Crystal record: AgHgAs (F-43m)

This crystal was modelled from AgZnAs (F-43m) by replacing Zn by Hg.

The geometry is from r2SCAN (VASP, 500 eV cutoff) under symmetry constraints. Values from PBEsol (VASP), the machine-learned potential PET-OMat-S and LAK (VASP) follow a separate relaxation.

Computing times, on virtual CPUs of a shared Intel Xeon server
Method | k-points | One run
r2SCAN (VASP) | 11×11×11 | not given
r2SCAN (GPAW) | 11×11×11 | 1.7 min on 2 CPUs
PBEsol (VASP) | 11×11×11 | not given
LAK (VASP) | 11×11×11 | not given
PET-OMat-S | n/a | under 1 s on 1 CPU
One run is the wall time to compute the 3-atom cell from scratch, at fixed geometry with those k-points, plus any analysis of its bands, orbitals and charges, which differs between methods.

A machine-learned potential finds that this structure, once disturbed, distorts and gains at least 28 meV per atom. The Fermi velocity is from interpolated bands, which at times puts it 10 to 20% too low. The density of states is a broadened average over interpolated bands, and can be 20% or more from the value at the Fermi level itself.

The crystal is cubic (F-43m). Its primitive cell in extended XYZ format, in Å:
3
Lattice="0 3.2334 3.2334 3.2334 0 3.2334 3.2334 3.2334 0" pbc="T T T"
Hg 1.617 1.617 1.617
As 0 0 0
Ag 4.85 4.85 4.85

At 0 K, PBEsol finds no imaginary vibration at the zone centre, though PET-OMat-S finds a vibration that is very soft or unstable. In r2SCAN it is unstable against its elements.

Formation energy (eV/atom): r2SCAN gives 0.176, PBEsol gives 0.177, PET-OMat-S gives 0.185, LAK gives 0.303
Volume per atom (Å³): r2SCAN gives 22.54, PBEsol gives 21.76, PET-OMat-S gives 23.31, LAK gives 24.43
Bulk modulus (GPa): PBEsol gives 73
Density of states at E_F (states/eV per atom): r2SCAN gives 0.18, PBEsol gives 0.22, LAK gives 0.19
Shear modulus (GPa): PBEsol gives 7
Debye temperature from elasticity (K): PBEsol gives 100
Highest phonon at Γ (cm⁻¹): PBEsol gives 89, PET-OMat-S gives 68
Mean Fermi velocity (10⁵ m/s): r2SCAN gives 7.2, PBEsol gives 6.8, LAK gives 6.8

It has no band gap in r2SCAN.